Relaxed structures: Hf2ZrC3

In Hf2ZrC3, every Zr atom was replaced by Al, Ti, V or Ta. Each began in the structure of Hf2ZrC3, and the atoms and the lattice relaxed within its symmetry.

Hf2TaC3 (P-3m1), held on the lattice of Hf2ZrC3, relaxed in PBEsol (VASP):
{"group": "P-3m1", "cell": {"a": 3.272, "c": 8.014}, "sites": [["C", "1b", 0, 0, 0.5], ["C", "2d", "1/3", "2/3", 0.1585], ["Hf", "2d", "1/3", "2/3", 0.6687], ["Ta", "1a", 0, 0, 0]]}
